Relaxed structures: HfTa4VC4

One point defect at a time was put into HfTa4VC4: C vacancy (next to 2 Hf, 3 Ta and 1 V); Ta vacancy (site 1 of 2); C interstitial. The perfect cell has 30 atoms. Its lattice was held, and the atoms relaxed.

A neutral C vacancy (next to 2 Hf, 3 Ta and 1 V) in HfTa4VC4 (P2/m), 30-atom cell, relaxed in r2SCAN:
29
Lattice="5.4213 -3.133 0.0037 -1.8022 3.133 7.4171 -5.4213 -6.2659 -0.0037" pbc="T T T"
V -2.703 -7.807 0.048
V 2.713 -4.717 0.023
Hf 5.408 -3.137 0.004
C -0.95 -7.82 1.331
C -3.553 -6.266 1.281
C 1.881 -6.28 1.278
C 1.867 -3.135 1.294
C -0.935 -1.577 1.327
Ta -4.488 -4.691 2.44
Ta -1.825 -6.279 2.54
Ta 0.995 -4.716 2.519
Ta -1.789 -3.165 2.498
Ta 3.617 -3.138 2.513
Ta 0.91 -1.589 2.472
Ta -2.733 -4.685 4.948
Ta -5.425 -3.134 4.908
Ta 0.012 -3.121 4.899
Ta -2.728 -1.562 4.94
Ta 2.688 -1.568 4.926
Ta 0.024 0.007 4.914
C -0.874 -4.68 6.108
C -3.67 -3.11 6.142
C -0.859 -1.561 6.089
C -3.658 -0.007 6.137
C 1.771 0 6.127
C -0.882 1.549 6.103
V -4.618 -1.557 7.303
Hf -1.795 -3.125 7.416
Hf -1.777 0.015 7.403

A neutral C vacancy (next to 2 Hf, 3 Ta and 1 V) in HfTa4VC4 (P2/m), 30-atom cell, relaxed in PBEsol (doubtful: it relaxed to a cell whose proportions differ from the given one's by over 8%):
29
Lattice="5.3912 -3.1161 0.0034 -1.7924 3.1161 7.3693 -5.3912 -6.2321 -0.0034" pbc="T T T"
V -2.69 -7.767 0.035
Hf 0.006 -6.222 0.001
V 2.699 -4.693 0.021
Hf 5.378 -3.118 0.004
C -0.947 -7.777 1.319
C -3.53 -6.229 1.265
C 1.873 -6.246 1.263
C 1.859 -3.12 1.278
C -0.934 -1.569 1.317
Ta -4.463 -4.666 2.42
Ta 0.911 -1.577 2.447
Ta -1.81 -6.24 2.522
Ta 0.991 -4.692 2.497
Ta -1.774 -3.153 2.481
Ta 3.599 -3.121 2.497
Ta -2.72 -4.659 4.922
Ta -5.398 -3.116 4.876
Ta 0.01 -3.105 4.865
Ta -2.715 -1.554 4.916
Ta 2.67 -1.56 4.904
Ta 0.022 0.007 4.882
C -0.869 -4.654 6.07
C -3.654 -3.094 6.109
C -0.851 -1.553 6.054
C -3.641 -0.008 6.105
C 1.755 0 6.097
C -0.873 1.542 6.068
V -4.593 -1.549 7.26
Hf -1.769 0.012 7.359

A neutral Ta vacancy (site 1 of 2) in HfTa4VC4 (P2/m), 30-atom cell, relaxed in r2SCAN:
29
Lattice="5.4213 -3.133 0.0037 -1.8022 3.133 7.4171 -5.4213 -6.2659 -0.0037" pbc="T T T"
Hf -5.417 -6.251 0.029
Hf -0.02 -6.285 0.019
V -2.705 -4.705 0.004
V 2.701 -1.58 0.012
C -0.953 -7.825 1.326
C -3.553 -6.265 1.272
C 1.842 -6.276 1.303
C -0.929 -4.69 1.317
C 1.87 -3.109 1.297
C -0.937 -1.575 1.321
Ta -1.817 -6.257 2.527
Ta -4.493 -4.695 2.472
Ta 0.917 -4.701 2.458
Ta -1.803 -3.121 2.496
Ta 3.62 -3.136 2.513
Ta 0.928 -1.546 2.467
Ta -5.43 -3.177 4.928
Ta -0.01 -3.113 4.94
Ta -2.796 -4.759 4.953
Ta -2.678 -1.574 4.96
Ta 2.698 -1.53 4.969
C -0.862 -4.699 6.062
C -3.66 -3.133 6.11
C -0.869 -1.604 6.079
C -3.642 0.009 6.108
C 1.761 -0.023 6.141
C -0.89 1.607 6.077
V 0.922 -1.549 7.383
Hf -1.755 0.008 7.377

A neutral Ta vacancy (site 1 of 2) in HfTa4VC4 (P2/m), 30-atom cell, relaxed in PBEsol (doubtful: it relaxed to a cell whose proportions differ from the given one's by over 8%):
29
Lattice="5.3912 -3.1161 0.0034 -1.7924 3.1161 7.3693 -5.3912 -6.2321 -0.0034" pbc="T T T"
Hf -5.391 -6.219 0.03
Hf -0.016 -6.249 0.019
V 2.686 -1.567 0.005
C -0.949 -7.785 1.315
C -3.535 -6.232 1.258
C 1.838 -6.24 1.282
C -0.927 -4.666 1.306
C 1.864 -3.097 1.28
C -0.934 -1.566 1.314
Ta 0.913 -4.677 2.441
Ta 0.928 -1.546 2.447
Ta -1.807 -6.225 2.505
Ta -4.464 -4.667 2.451
Ta -1.794 -3.109 2.483
Ta 3.599 -3.119 2.5
Ta -2.775 -4.729 4.927
Ta -5.401 -3.153 4.893
Ta -0.009 -3.096 4.907
Ta -2.665 -1.567 4.936
Ta 2.678 -1.516 4.947
C -0.855 -4.674 6.027
C -0.851 -1.58 6.036
C -0.873 1.584 6.031
C -3.644 -3.114 6.079
C -3.628 0.007 6.081
C 1.732 -0.019 6.1
V 0.912 -1.549 7.348
Hf -1.751 0.007 7.338
V -4.483 -1.561 7.367

A neutral C interstitial in HfTa4VC4 (P2/m), 30-atom cell, relaxed in r2SCAN:
{"group": "P-1", "cell": {"a": 6.261, "b": 8.251, "c": 8.286, "alpha": 98.32, "beta": 100.84, "gamma": 112.25}, "sites": [["C", "1c", 0, 0.5, 0], ["C", "2i", 0.0103, 0.8282, 0.4106], ["C", "2i", 0.1526, 0.1804, 0.2653], ["C", "2i", 0.1959, 0.8372, 0.0707], ["C", "2i", 0.3236, 0.173, 0.9256], ["C", "2i", 0.3426, 0.8234, 0.7396], ["C", "2i", 0.4817, 0.1786, 0.5969], ["Hf", "1a", 0, 0, 0], ["Hf", "2i", 0.3346, 0.0017, 0.3342], ["Ta", "2i", 0.0377, 0.6642, 0.8147], ["Ta", "2i", 0.127, 0.3316, 0.8517], ["Ta", "2i", 0.2005, 0.6643, 0.4804], ["Ta", "2i", 0.2956, 0.3365, 0.5207], ["Ta", "2i", 0.3686, 0.6649, 0.1456], ["Ta", "2i", 0.4673, 0.3381, 0.1844], ["V", "1d", 0.5, 0, 0], ["V", "2i", 0.1665, 0, 0.6667]]}

A neutral C interstitial in HfTa4VC4 (P2/m), 30-atom cell, relaxed in PBEsol (doubtful: it relaxed to a cell whose proportions differ from the given one's by over 8%):
{"group": "P-1", "cell": {"a": 6.227, "b": 8.199, "c": 8.24, "alpha": 98.32, "beta": 100.83, "gamma": 112.27}, "sites": [["C", "1c", 0, 0.5, 0], ["C", "2i", 0.0104, 0.8291, 0.411], ["C", "2i", 0.1521, 0.1799, 0.2654], ["C", "2i", 0.1956, 0.8363, 0.0704], ["C", "2i", 0.3234, 0.1717, 0.9253], ["C", "2i", 0.3431, 0.8247, 0.74], ["C", "2i", 0.481, 0.1781, 0.597], ["Hf", "1a", 0, 0, 0], ["Hf", "2i", 0.3345, 0.0015, 0.3343], ["Ta", "2i", 0.0377, 0.6644, 0.8147], ["Ta", "2i", 0.1266, 0.3303, 0.8514], ["Ta", "2i", 0.201, 0.6653, 0.481], ["Ta", "2i", 0.296, 0.3369, 0.5208], ["Ta", "2i", 0.3693, 0.6652, 0.1459], ["Ta", "2i", 0.4666, 0.3367, 0.1843], ["V", "1d", 0.5, 0, 0], ["V", "2i", 0.1663, 0, 0.6665]]}
